Mg3GeTe4 (I-42m)

Mg3GeTe4 was derived from Mg3SnSe4 (I-42m) by replacing Sn by Ge, then replacing Se by Te.

r2SCAN: meta-GGA DFT (our DFT code), gave the structure
HSE06: hybrid DFT (VASP), at the r2SCAN geometry
PBEsol: plane-wave DFT (our DFT code), relaxed for itself
SevenNet-0: machine-learned potential, relaxed for itself

Computing times, on virtual CPUs of a shared AMD EPYC server
Method | k-points | One run
r2SCAN (our DFT code) | 5×5×5 | 55 s on 1 CPU
PBEsol (our DFT code) | 5×5×5 | 32 s on 1 CPU
r2SCAN+rVV10 (our DFT code) | 5×5×5 | 26 s on 1 CPU
TM (VASP) | 5×5×5 | not given
HSE06 (VASP) | 3×3×3 | not given
DD-r2SCANH (VASP) | 3×3×3 | not given
SevenNet-0 | n/a | under 1 s on 1 CPU
One run is the wall time to compute the 8-atom cell from scratch, at fixed geometry with those k-points, plus any analysis of its bands, orbitals and charges, which differs between methods. One run of DD-r2SCANH (VASP) leaves out the run for its permittivity.

Spin-orbit coupling is left out of the properties listed below, though the crystal holds Te.

Property | r2SCAN | HSE06 | PBEsol | SevenNet-0
Band gap (eV) | 1.30 | 1.59 | 1.01 | n/a
Formation energy (eV/atom) | −0.708 | n/a | −0.540 | −0.640
Volume per atom (Å³) | 34.87 | n/a | 34.29 | 35.33
Mean static permittivity | 9.9 | n/a | 10.7 | n/a
Bulk modulus (GPa) | n/a | n/a | 35 | 38
Harmonic-mean electron mass (m_e) | 0.506 | n/a | 0.484 | n/a
Harmonic-mean hole mass (m_e) | 0.66 | n/a | 0.63 | n/a
Long-wavelength refractive index | 2.55 | n/a | 2.71 | n/a
Shear modulus (GPa) | n/a | n/a | 3 | 8

In r2SCAN the gap is indirect; the valence edge is mainly Te p.

At 0 K, r2SCAN finds no imaginary vibration at the zone centre.

The crystal is tetragonal (I-42m). Its primitive cell in POSCAR format:
Mg3GeTe4
1.0
-3.2666 3.2666 6.536
3.2666 -3.2666 6.536
3.2666 3.2666 -6.536
Mg Te Ge
3 4 1
Direct
0 0 0
0.25 0.75 0.5
0.75 0.25 0.5
0.886 0.3705 0
0.6295 0.6295 0.5155
0.3705 0.886 0
0.114 0.114 0.4845
0.5 0.5 0

Mg has 4 Te at 2.80 to 2.81 Å; Ge has 4 Te at 2.91 Å.